Relaxed structures: Au6AgIn2Sb

One point defect at a time was put into Au6AgIn2Sb: In vacancy (10-fold site); Au vacancy (next to 1 Ag, 5 Au, 3 In and 1 Sb). The perfect cell has 30 atoms. Its lattice was held, and the atoms relaxed.

Au6AgIn2Sb (Cm), relaxed in r2SCAN:
{"group": "Cm", "cell": {"a": 13.942, "b": 4.523, "c": 8.061, "beta": 123.85}, "sites": [["Ag", "2a", 0.1595, 0, 0.4973], ["Au", "2a", 0.0273, 0.5, 0.5213], ["Au", "2a", 0.0853, 0.5, 0.2433], ["Au", "2a", 0.0988, 0, 0.7764], ["Au", "2a", 0.407, 0, 0.7232], ["Au", "2a", 0.4079, 0.5, 0.2551], ["Au", "2a", 0.487, 0.5, 0.9943], ["In", "2a", 0.1666, 0.5, 0.0018], ["In", "2a", 0.3383, 0, 0.9933], ["Sb", "2a", 0.3225, 0.5, 0.494]]}

Au6AgIn2Sb (Cm), relaxed in PBEsol:
{"group": "Cm", "cell": {"a": 13.726, "b": 4.379, "c": 8.185, "beta": 123.71}, "sites": [["Ag", "2a", 0.1644, 0, 0.5108], ["Au", "2a", 0.0226, 0.5, 0.5167], ["Au", "2a", 0.0826, 0.5, 0.2488], ["Au", "2a", 0.0921, 0, 0.7706], ["Au", "2a", 0.4107, 0.5, 0.25], ["Au", "2a", 0.4118, 0, 0.7277], ["Au", "2a", 0.492, 0.5, 0.9969], ["In", "2a", 0.1675, 0.5, 0.0116], ["In", "2a", 0.3332, 0, 0.9788], ["Sb", "2a", 0.3232, 0.5, 0.4882]]}

A neutral In vacancy (10-fold site) in Au6AgIn2Sb (Cm), 30-atom cell, relaxed in r2SCAN:
29
Lattice="-4.5233 0 6.6725 -6.971 6.7845 -0.0342 -6.971 -6.7845 -0.0342" pbc="T T T"
In -9.131 -4.446 0.133
In -9.131 4.446 0.133
Au -7.405 0 1.243
Au -6.64 -4.59 1.579
Au -6.64 4.59 1.579
Au -9.38 -2.086 1.749
Au -9.38 2.086 1.749
Au -2.609 0 1.764
Ag -6.941 -2.22 3.156
Sb -4.993 0 3.169
Ag -6.941 2.22 3.156
Ag -14.083 0 3.31
Au -8.866 -4.467 3.373
Sb -11.622 -2.18 3.367
Sb -11.622 2.18 3.367
Au -8.866 4.467 3.373
Au -8.831 0 3.682
Au -11.577 -4.555 4.747
Au -11.577 4.555 4.747
Au -16.503 0 4.83
Au -11.783 0 5.01
Au -8.918 -2.366 5.252
Au -8.918 2.366 5.252
In -15.88 -1.976 6.54
In -15.88 1.976 6.54
Au -11.595 -2.388 6.579
In -9.329 0 6.625
Au -4.902 0 6.646
Au -11.595 2.388 6.579

A neutral In vacancy (10-fold site) in Au6AgIn2Sb (Cm), 30-atom cell, relaxed in PBEsol:
29
Lattice="-4.5138 0 6.8277 -6.863 6.5691 0.0284 -6.863 -6.5691 0.0284" pbc="T T T"
In -11.32 -1.96 0.068
In -4.691 0 0.051
In -11.32 1.96 0.068
Au -7.232 0 1.43
Au -9.189 -2.109 1.75
Au -9.189 2.109 1.75
Au -6.655 -4.438 1.768
Au -2.465 0 1.78
Au -6.655 4.438 1.768
Sb -4.886 0 3.222
Ag -6.909 -2.11 3.406
Ag -6.909 2.11 3.406
Au -8.814 -4.335 3.508
Sb -11.394 -2.052 3.491
Sb -11.394 2.052 3.491
Au -8.814 4.335 3.508
Ag -13.845 0 3.593
Au -8.955 0 3.669
Au -11.369 -4.392 4.911
Au -11.369 4.392 4.911
Au -16.203 0 5.092
Au -11.629 0 5.304
Au -8.954 -2.272 5.363
Au -8.954 2.272 5.363
In -13.494 -4.34 6.834
Au -11.405 -2.32 6.844
Au -4.752 0 6.792
Au -11.405 2.32 6.844
In -13.494 4.34 6.834

A neutral Au vacancy (next to 1 Ag, 5 Au, 3 In and 1 Sb) in Au6AgIn2Sb (Cm), 30-atom cell, relaxed in r2SCAN:
29
Lattice="-4.5233 0 6.6725 -6.971 6.7845 -0.0342 -6.971 -6.7845 -0.0342" pbc="T T T"
Au -0.141 0.015 0.088
Au -7.112 2.246 0.053
Au -6.871 -4.329 1.596
Au -9.285 -2.261 1.61
Au -6.871 -0.194 1.596
Au -9.477 2.331 1.63
Au -2.506 -0.069 1.664
Au -6.774 4.523 1.719
Sb -4.72 -0.017 3.234
Ag -14.061 0.102 3.225
Sb -11.691 2.279 3.2
Sb -11.534 -2.261 3.304
Ag -7.09 2.16 3.259
Au -8.993 -4.475 3.461
Au -8.993 -0.048 3.461
Au -8.876 4.523 3.547
Ag -7.179 -2.261 3.655
Au -11.485 4.523 4.749
Au -11.607 -4.598 4.762
Au -11.607 0.075 4.762
Au -16.121 0.109 5.227
Au -9.15 2.152 5.261
In -9.167 -4.098 6.384
Au -11.422 -2.261 6.405
In -9.167 -0.425 6.384
In -13.625 4.523 6.541
In -13.734 -4.582 6.615
In -16.119 -2.261 6.612
In -13.734 0.059 6.615

A neutral Au vacancy (next to 1 Ag, 5 Au, 3 In and 1 Sb) in Au6AgIn2Sb (Cm), 30-atom cell, relaxed in PBEsol:
29
Lattice="-4.5138 0 6.8277 -6.863 6.5691 0.0284 -6.863 -6.5691 0.0284" pbc="T T T"
In -11.453 -2.19 0.15
Au -6.942 2.228 0.168
Au -6.942 6.531 0.168
Au -9.068 -2.19 1.628
Au -6.876 -4.218 1.68
Au -6.876 -0.162 1.68
Au -2.426 -0.035 1.711
Au -9.289 2.224 1.74
Au -6.63 4.379 1.953
Sb -4.676 -0.035 3.273
Sb -11.539 2.225 3.302
Sb -11.218 -2.19 3.521
Ag -13.879 0.145 3.507
Ag -7.016 2.045 3.479
Au -8.964 -4.28 3.584
Au -8.964 -0.1 3.584
Au -8.807 4.379 3.607
Ag -7.04 -2.19 3.771
Au -11.453 -4.511 5.004
Au -11.453 0.131 5.004
Au -11.307 4.379 4.979
Au -9.16 2.139 5.333
Au -16.023 0.051 5.361
In -9.085 -4.027 6.63
Au -11.268 -2.19 6.608
In -9.085 -0.352 6.63
In -13.626 0.07 6.722
In -6.763 2.12 6.693
In -13.463 4.379 6.742
